Relaxed structures: Ta2Mn2Ir3Rh

In Ta2Mn2Ir3Rh, every Mn atom was replaced by Ti, Fe or Co. Each began in the structure of Ta2Mn2Ir3Rh, and the atoms and the lattice relaxed within its symmetry.

Ta2Mn2Ir3Rh (Fmmm), spin-polarized, relaxed in r2SCAN:
{"group": "Fmmm", "cell": {"a": 7.214, "b": 8.121, "c": 8.126}, "sites": [["Ir", "4a", 0, 0, 0], ["Ir", "8c", 0, 0.25, 0.25], ["Mn", "8e", 0.25, 0.25, 0], ["Rh", "4b", 0, 0, 0.5], ["Ta", "8d", 0.25, 0, 0.25]]}

Ta2Mn2Ir3Rh (Fmmm), spin-polarized, relaxed in HSE12:
{"group": "Fmmm", "cell": {"a": 7.067, "b": 8.229, "c": 8.269}, "sites": [["Ir", "4a", 0, 0, 0], ["Ir", "8c", 0, 0.25, 0.25], ["Mn", "8e", 0.25, 0.25, 0], ["Rh", "4b", 0, 0, 0.5], ["Ta", "8d", 0.25, 0, 0.25]]}

Ta2Mn2Ir3Rh (Fmmm), spin-polarized, relaxed in HSE06:
{"group": "Fmmm", "cell": {"a": 7.097, "b": 8.208, "c": 8.244}, "sites": [["Ir", "4a", 0, 0, 0], ["Ir", "8c", 0, 0.25, 0.25], ["Mn", "8e", 0.25, 0.25, 0], ["Rh", "4b", 0, 0, 0.5], ["Ta", "8d", 0.25, 0, 0.25]]}

Ta2Ti2Ir3Rh (Fmmm), unstable to distortion according to a learned potential, relaxed in PBEsol:
{"group": "Fmmm", "cell": {"a": 7.322, "b": 8.118, "c": 8.135}, "sites": [["Ir", "4a", 0, 0, 0], ["Ir", "8c", 0, 0.25, 0.25], ["Rh", "4b", 0, 0, 0.5], ["Ta", "8d", 0.25, 0, 0.25], ["Ti", "8e", 0.25, 0.25, 0]]}

Ta2Ti2Ir3Rh (Fmmm), unstable to distortion according to a learned potential, relaxed in HSE06:
{"group": "Fmmm", "cell": {"a": 7.291, "b": 8.177, "c": 8.194}, "sites": [["Ir", "4a", 0, 0, 0], ["Ir", "8c", 0, 0.25, 0.25], ["Rh", "4b", 0, 0, 0.5], ["Ta", "8d", 0.25, 0, 0.25], ["Ti", "8e", 0.25, 0.25, 0]]}

Ta2Fe2Ir3Rh (Fmmm), spin-polarized, relaxed in PBEsol:
{"group": "Fmmm", "cell": {"a": 7.514, "b": 7.661, "c": 7.672}, "sites": [["Fe", "8d", 0.25, 0, 0.25], ["Ir", "4b", 0, 0, 0.5], ["Ir", "8c", 0, 0.25, 0.25], ["Rh", "4a", 0, 0, 0], ["Ta", "8e", 0.25, 0.25, 0]]}

Ta2Fe2Ir3Rh (Fmmm), spin-polarized, relaxed in HSE06:
{"group": "Fmmm", "cell": {"a": 7.305, "b": 7.962, "c": 7.985}, "sites": [["Fe", "8e", 0.25, 0.25, 0], ["Ir", "4a", 0, 0, 0], ["Ir", "8c", 0, 0.25, 0.25], ["Rh", "4b", 0, 0, 0.5], ["Ta", "8d", 0.25, 0, 0.25]]}

Ta2Co2Ir3Rh (Fmmm), relaxed in PBEsol:
{"group": "Fmmm", "cell": {"a": 7.51, "b": 7.626, "c": 7.629}, "sites": [["Co", "8e", 0.25, 0.25, 0], ["Ir", "4a", 0, 0, 0], ["Ir", "8c", 0, 0.25, 0.25], ["Rh", "4b", 0, 0, 0.5], ["Ta", "8d", 0.25, 0, 0.25]]}

Ta2Co2Ir3Rh (Fmmm), relaxed in HSE12:
{"group": "Fmmm", "cell": {"a": 7.445, "b": 7.655, "c": 7.656}, "sites": [["Co", "8e", 0.25, 0.25, 0], ["Ir", "4a", 0, 0, 0], ["Ir", "8c", 0, 0.25, 0.25], ["Rh", "4b", 0, 0, 0.5], ["Ta", "8d", 0.25, 0, 0.25]]}

Ta2Co2Ir3Rh (Fmmm), relaxed in HSE06:
{"group": "Fmmm", "cell": {"a": 7.465, "b": 7.654, "c": 7.663}, "sites": [["Co", "8e", 0.25, 0.25, 0], ["Ir", "4a", 0, 0, 0], ["Ir", "8c", 0, 0.25, 0.25], ["Rh", "4b", 0, 0, 0.5], ["Ta", "8d", 0.25, 0, 0.25]]}

Ta2Ti2Ir3Rh (Fmmm), held on the lattice of Ta2Mn2Ir3Rh, relaxed in r2SCAN:
{"group": "Fmmm", "cell": {"a": 7.214, "b": 8.121, "c": 8.126}, "sites": [["Ir", "4a", 0, 0, 0], ["Ir", "8c", 0, 0.25, 0.25], ["Rh", "4b", 0, 0, 0.5], ["Ta", "8d", 0.25, 0, 0.25], ["Ti", "8e", 0.25, 0.25, 0]]}

Ta2Ti2Ir3Rh (Fmmm), held on the lattice of Ta2Mn2Ir3Rh, relaxed in PBEsol (doubtful: it relaxed to a cell whose proportions differ from the given one's by over 8%):
{"group": "Fmmm", "cell": {"a": 7.498, "b": 7.746, "c": 7.748}, "sites": [["Ir", "4b", 0, 0, 0.5], ["Ir", "8c", 0, 0.25, 0.25], ["Rh", "4a", 0, 0, 0], ["Ta", "8e", 0.25, 0.25, 0], ["Ti", "8d", 0.25, 0, 0.25]]}

Ta2Ti2Ir3Rh (Fmmm), held on the lattice of Ta2Mn2Ir3Rh, relaxed in HSE06:
{"group": "Fmmm", "cell": {"a": 7.097, "b": 8.208, "c": 8.244}, "sites": [["Ir", "4a", 0, 0, 0], ["Ir", "8c", 0, 0.25, 0.25], ["Rh", "4b", 0, 0, 0.5], ["Ta", "8d", 0.25, 0, 0.25], ["Ti", "8e", 0.25, 0.25, 0]]}
